Computed properties of ZrSHCl (R3m)

The starting structure is a calculated one from the Alexandria database (agm005189792).

Structure relaxed by HSE06+D3 in the program VASP. Also run on that structure: GLLB-SC (GPAW). Relaxed separately: r2SCAN+D3(BJ) (VASP) and the machine-learned potential PET-OMat-S+D3(BJ).

Computing times, on virtual CPUs of a shared Intel Xeon server
Method | k-points | One run
HSE06+D3 (VASP) | 5×5×5 | not given
r2SCAN+D3(BJ) (VASP) | 9×9×9 | not given
GLLB-SC (GPAW) | 9×9×9 | 72 s on 2 CPUs
mBEEF (VASP) | 9×9×9 | not given
PET-OMat-S+D3(BJ) | n/a | under 1 s on 1 CPU
One run is the wall time to compute the 4-atom cell from scratch, at fixed geometry with those k-points, plus any analysis of its bands, orbitals and charges, which differs between methods. Semilocal runs correct the energies, forces and stresses of HSE06+D3 (VASP) for a coarse k-mesh, and a single run's time leaves them out.

The formation energy's elemental references include the S8 molecule. HSE06+D3 (VASP): In tests on layered crystals, this functional mostly had a layer's own lattice within 1%, but put the layers 2 to 3% too far apart. The HSE06+D3 k-mesh is coarse, which can put its gap about 0.05 eV off.

{"space_group": "R3m (No. 160, hexagonal axes)", "abc_angstrom": [3.484, 3.484, 19.499], "angles": [90, 90, 120], "sites": [["H", "3a", 0, 0, 0.3379], ["S", "3a", 0, 0, 0.5853], ["Cl", "3a", 0, 0, 0.7573], ["Zr", "3a", 0, 0, 0.9997]]}

Property | Method and value
Band gap (eV) | HSE06+D3 gives 3.05, r2SCAN+D3(BJ) gives 2.45, GLLB-SC gives 3.60
Formation energy (eV/atom) | r2SCAN+D3(BJ) gives −1.599, PET-OMat-S+D3(BJ) gives −1.523
Volume per atom (Å³) | HSE06+D3 gives 17.08, r2SCAN+D3(BJ) gives 16.87, PET-OMat-S+D3(BJ) gives 16.59
Bulk modulus (GPa) | PET-OMat-S+D3(BJ) gives 51
Harmonic-mean electron mass (m_e) | HSE06+D3 gives 0.954, r2SCAN+D3(BJ) gives 1.024, GLLB-SC gives 1.055
Harmonic-mean hole mass (m_e) | HSE06+D3 gives 0.82, r2SCAN+D3(BJ) gives 0.88, GLLB-SC gives 0.91
Highest TO phonon at Γ (cm⁻¹) | PET-OMat-S+D3(BJ) gives 1355

In HSE06+D3 the gap is indirect.

At 0 K, rev-vdW-DF2 in the program VASP finds no imaginary vibration at the zone centre.